Rb2PbI4 (C2/m)

The starting structure is a calculated one from the Alexandria database (agm003441097).

The geometry is from r2SCAN (VASP, 450 eV cutoff) under symmetry constraints. Values from the hybrid HSE06 (VASP) and PBEsol (VASP) follow a separate relaxation.

Computing times, on virtual CPUs of a shared Intel Xeon server
Method | k-points | One run
r2SCAN (VASP) | 6×6×6 | not given
r2SCAN (GPAW) | 6×6×6 | 15 min on 8 CPUs
PBEsol (VASP) | 6×6×6 | not given
SCAN (VASP) | 6×6×6 | not given
mTASK (VASP) | 6×6×6 | not given
HSE06 (VASP) | 3×3×3 | not given
M05-2X (VASP) | 3×3×3 | not given
One run is the wall time to compute the 7-atom cell from scratch, at fixed geometry with those k-points, plus any analysis of its bands, orbitals and charges, which differs between methods. Semilocal runs correct the energies, forces and stresses of HSE06 (VASP) for a coarse k-mesh, and a single run's time leaves them out.

Spin-orbit coupling is left out of the properties listed below, though the crystal holds I and Pb. The formation energy's elemental references include the I2 molecule. The HSE06 k-mesh is coarse, which can put its gap about 0.1 eV off.

The crystal is monoclinic (C2/m). Its primitive cell in POSCAR format:
Rb2PbI4
1.0
0 -4.8116 0
-7.5221 2.4058 0.0182
-2.8546 2.4058 -8.9189
Rb I Pb
2 4 1
Direct
0.6506 0.6268 0.6744
0.3494 0.3732 0.3256
0.9385 0.2289 0.6481
0.0615 0.7711 0.3519
0.6608 0.2609 0.0607
0.3392 0.7391 0.9393
0 0 0

Pb has 6 I at 3.22 to 3.26 Å.

Property | r2SCAN | HSE06 | PBEsol
Band gap (eV) | 2.88 | 3.24 | 2.40
Formation energy (eV/atom) | −1.450 | −1.312 | −1.289
Volume per atom (Å³) | 46.15 | 47.49 | 43.82
Harmonic-mean electron mass (m_e) | 0.542 | n/a | 0.466
Harmonic-mean hole mass (m_e) | 1.36 | n/a | 1.23

In r2SCAN the gap is indirect; the valence edge is mainly I p; the conduction edge is mainly Pb p. M05-2X typically makes a semiconductor's gap 2.1 eV too wide. The hybrid M05-2X in the program VASP disagrees on the band gap, giving 5.74 eV.

At 0 K, the machine-learned potential PET-OMat-S finds no imaginary vibration in a supercell of 28 atoms.